Crystal record: Sr2GdNbO6 (P21/c)

The starting structure is a calculated one from the Open Quantum Materials Database.

Method
We optimised the atoms and lattice with plane-wave PBEsol in our DFT code, keeping the symmetry. For comparison we relaxed it with the machine-learned potential MACE-MPA-0.

Computing times, on virtual CPUs of a shared AMD EPYC server
Method | k-points | One run
PBEsol (our DFT code) | 4×3×3 | 82 s on 2 CPUs
r2SCAN (our DFT code) | 4×3×3 | 59 s on 2 CPUs
MS0 (VASP) | 4×3×3 | not given
HSE06 (our DFT code) | 2×2×2 | 94 s on 2 CPUs
HISS (our DFT code) | 2×2×2 | 1.9 min on 2 CPUs
HSE06 (VASP) | 2×2×2 | not given
MACE-MPA-0 | n/a | under 1 s on 1 CPU
One run is the wall time to compute the 20-atom cell from scratch, at fixed geometry with those k-points, plus any analysis of its bands, orbitals and charges, which differs between methods.

PBEsol often misses the gap of magnetic compounds like this one. PBEsol: Without U the 4f levels lie too near the Fermi level. Bulk Sr2GdNbO6 was computed with parallel spins. At its relaxed geometry under PBEsol, one antiparallel start ends within 15 meV per magnetic atom, so the true order is left open.

Structure
The crystal is monoclinic (P21/c). Its primitive cell in extended XYZ format, in Å:
20
Lattice="5.7889 0 0.0028 0 5.9064 0 -5.7543 0 8.2354" pbc="T T T"
O -3.386 3.13 6.32
O 3.421 2.776 1.918
O 0.543 0.177 6.036
O -0.509 5.729 2.202
O -1.575 1.139 4.49
O 1.609 4.768 3.748
O -1.268 4.092 7.866
O 1.303 1.814 0.372
O -1.079 4.28 4.537
O 1.113 1.627 3.702
O -1.764 1.327 7.819
O 1.798 4.58 0.419
Sr 0.071 3.204 2.053
Sr -0.037 2.702 6.186
Sr 2.841 0.251 2.068
Sr -2.806 5.655 6.17
Nb 2.894 2.953 0.001
Nb 0.017 0 4.119
Gd -2.877 2.953 4.118
Gd 0 0 0

Properties
Property | Method and value
Formation energy (eV/atom) | PBEsol gives −3.152, MACE-MPA-0 gives −3.193
Bulk modulus (GPa) | PBEsol gives 142, MACE-MPA-0 gives 127
Shear modulus (GPa) | PBEsol gives 70, MACE-MPA-0 gives 63

Stability
At 0 K, PBEsol finds no imaginary vibration at the zone centre.